Monoclinic Fe4PtPd3 from first principles

The starting structure is that of FePd (P4/mmm), with 1/4 of the Pd replaced by Pt in one ordered arrangement.

How was it computed?
VASP relaxed the cell in PBEsol, with PBE PAW potentials (Fe, Pd, Pt), a 500 eV cutoff, Gaussian smearing of 0.1 eV. That geometry also served for r2SCAN (VASP). A copy was also relaxed with the machine-learned potential SevenNet-0.

Computing times, on virtual CPUs of a shared Intel Xeon server
Method | k-points | One run
PBEsol (VASP) | 11×11×6 | not given
r2SCAN (VASP) | 11×11×6 | not given
v2-sregTM (VASP) | 11×11×6 | not given
SevenNet-0 | n/a | under 1 s on 1 CPU
PBEsol+DMFT (w2dynamics) | 10×10×10 | 18 min on 16 CPUs
One run is the wall time to compute the 8-atom cell from scratch, at fixed geometry with those k-points, plus any analysis of its bands, orbitals and charges, which differs between methods. DMFT's k-points and times are for primitive cells, which can have fewer atoms, and one run covers its bands and all the iterations of its loop.

Bulk Fe4PtPd3 was computed with parallel spins. At its relaxed geometry under PBEsol, one antiparallel start ends about 110 meV per magnetic atom higher, and no other order was tried.

Where are the atoms?
The crystal is monoclinic (C2/m). Its primitive cell in POSCAR format:
Fe4PtPd3
1.0
4.1569 -1.8917 0.0094
4.1569 1.8917 0.0094
-3.4461 0 6.7221
Fe Pd Pt
4 3 1
Direct
0.7498 0.7498 0.8737
0.2502 0.2502 0.1263
0.7502 0.7502 0.3762
0.2498 0.2498 0.6238
0.0017 0.0017 0.7527
0.5 0.5 0
0.9983 0.9983 0.2473
0.5 0.5 0.5

What does the calculation predict?
Property | Method and value
Formation energy (eV/atom) | PBEsol gives −0.079, SevenNet-0 gives −0.125
Spin moment per atom (μB) | PBEsol gives 1.62, r2SCAN gives 1.73
Volume per atom (Å³) | PBEsol gives 13.23, SevenNet-0 gives 13.82
Bulk modulus (GPa) | SevenNet-0 gives 121

It has no band gap in PBEsol, and the states at the Fermi level are mainly Fe d. The force field EAM disagrees on the bulk modulus, giving 178 GPa. Dynamical mean-field theory (PBEsol+DMFT in w2dynamics; U = 6.6 eV and J = 0.82 eV on Fe d; U = 5.1 eV and J = 0.7 eV on Pd d) describes the paramagnet at 600 K. Such results depend on U and J. The paramagnet is a bad metal, in which d electrons of Fe scatter too strongly to form quasiparticles, so it has no mass enhancement. It has unscreened d moments of up to 2.7 μB.

What is known of its stability?
At 0 K, SevenNet-0 finds it unstable, with imaginary vibration in a supercell of 64 atoms (down to 48i cm⁻¹).